Relaxed structures: MgBePH

In MgBePH, every P atom was replaced by As or Sb. Each began in the structure of MgBePH, and the atoms and the lattice relaxed within its symmetry.

MgBePH (P3m1), relaxed in rSCAN (GPAW):
{"group": "P3m1", "cell": {"a": 3.574, "c": 4.366}, "sites": [["Be", "1b", "1/3", "2/3", 0.439], ["H", "1b", "1/3", "2/3", 0.103], ["Mg", "1a", 0, 0, 0.969], ["P", "1c", "2/3", "1/3", 0.5757]]}

MgBePH (P3m1), relaxed in HSE12 (our DFT code):
{"group": "P3m1", "cell": {"a": 3.566, "c": 4.343}, "sites": [["Be", "1b", "1/3", "2/3", 0.4387], ["H", "1b", "1/3", "2/3", 0.1014], ["Mg", "1a", 0, 0, 0.973], ["P", "1c", "2/3", "1/3", 0.5737]]}

MgBeAsH (P3m1), relaxed in rSCAN (GPAW):
{"group": "P3m1", "cell": {"a": 3.696, "c": 4.389}, "sites": [["As", "1c", "2/3", "1/3", 0.5746], ["Be", "1b", "1/3", "2/3", 0.4266], ["H", "1b", "1/3", "2/3", 0.0959], ["Mg", "1a", 0, 0, 0.9897]]}

MgBeAsH (P3m1), relaxed in HSE12 (our DFT code):
{"group": "P3m1", "cell": {"a": 3.688, "c": 4.369}, "sites": [["As", "1c", "2/3", "1/3", 0.5724], ["Be", "1b", "1/3", "2/3", 0.4264], ["H", "1b", "1/3", "2/3", 0.0944], ["Mg", "1a", 0, 0, 0.9935]]}

MgBeAsH (P3m1), relaxed in HSE06 (our DFT code):
{"group": "P3m1", "cell": {"a": 3.691, "c": 4.368}, "sites": [["As", "1c", "2/3", "1/3", 0.5722], ["Be", "1b", "1/3", "2/3", 0.4259], ["H", "1b", "1/3", "2/3", 0.0936], ["Mg", "1a", 0, 0, 0.9949]]}

MgBeSbH (P3m1), unstable to distortion according to a learned potential, relaxed in rSCAN (GPAW):
{"group": "P3m1", "cell": {"a": 3.936, "c": 4.613}, "sites": [["Be", "1b", "1/3", "2/3", 0.3871], ["H", "1b", "1/3", "2/3", 0.0782], ["Mg", "1a", 0, 0, 0.049], ["Sb", "1c", "2/3", "1/3", 0.5724]]}

MgBeSbH (P3m1), unstable to distortion according to a learned potential, relaxed in HSE12 (our DFT code):
{"group": "P3m1", "cell": {"a": 3.932, "c": 4.583}, "sites": [["Be", "1b", "1/3", "2/3", 0.3889], ["H", "1b", "1/3", "2/3", 0.0776], ["Mg", "1a", 0, 0, 0.0503], ["Sb", "1c", "2/3", "1/3", 0.57]]}

MgBeSbH (P3m1), unstable to distortion according to a learned potential, relaxed in HSE06 (our DFT code):
{"group": "P3m1", "cell": {"a": 3.933, "c": 4.591}, "sites": [["Be", "1b", "1/3", "2/3", 0.3883], ["H", "1b", "1/3", "2/3", 0.0773], ["Mg", "1a", 0, 0, 0.0501], ["Sb", "1c", "2/3", "1/3", 0.5709]]}

MgBeAsH (P3m1), held on the lattice of MgBePH, relaxed in r2SCAN (our DFT code):
{"group": "P3m1", "cell": {"a": 3.575, "c": 4.375}, "sites": [["As", "1c", "2/3", "1/3", 0.5749], ["Be", "1b", "1/3", "2/3", 0.423], ["H", "1b", "1/3", "2/3", 0.0939], ["Mg", "1a", 0, 0, 0.9949]]}

MgBeAsH (P3m1), held on the lattice of MgBePH, relaxed in PBEsol (our DFT code):
{"group": "P3m1", "cell": {"a": 3.569, "c": 4.268}, "sites": [["As", "1c", "2/3", "1/3", 0.5735], ["Be", "1b", "1/3", "2/3", 0.4207], ["H", "1b", "1/3", "2/3", 0.0824], ["Mg", "1a", 0, 0, 0.01]]}

MgBeAsH (P3m1), held on the lattice of MgBePH, relaxed in rSCAN (GPAW):
{"group": "P3m1", "cell": {"a": 3.574, "c": 4.368}, "sites": [["As", "1c", "2/3", "1/3", 0.575], ["Be", "1b", "1/3", "2/3", 0.4221], ["H", "1b", "1/3", "2/3", 0.0921], ["Mg", "1a", 0, 0, 0.9974]]}

MgBeAsH (P3m1), held on the lattice of MgBePH, relaxed in HSE12 (our DFT code):
{"group": "P3m1", "cell": {"a": 3.566, "c": 4.344}, "sites": [["As", "1c", "2/3", "1/3", 0.573], ["Be", "1b", "1/3", "2/3", 0.4223], ["H", "1b", "1/3", "2/3", 0.0908], ["Mg", "1a", 0, 0, 0.0006]]}

MgBeAsH (P3m1), held on the lattice of MgBePH, relaxed in HSE06 (our DFT code):
{"group": "P3m1", "cell": {"a": 3.568, "c": 4.34}, "sites": [["As", "1c", "2/3", "1/3", 0.5731], ["Be", "1b", "1/3", "2/3", 0.4217], ["H", "1b", "1/3", "2/3", 0.09], ["Mg", "1a", 0, 0, 0.002]]}
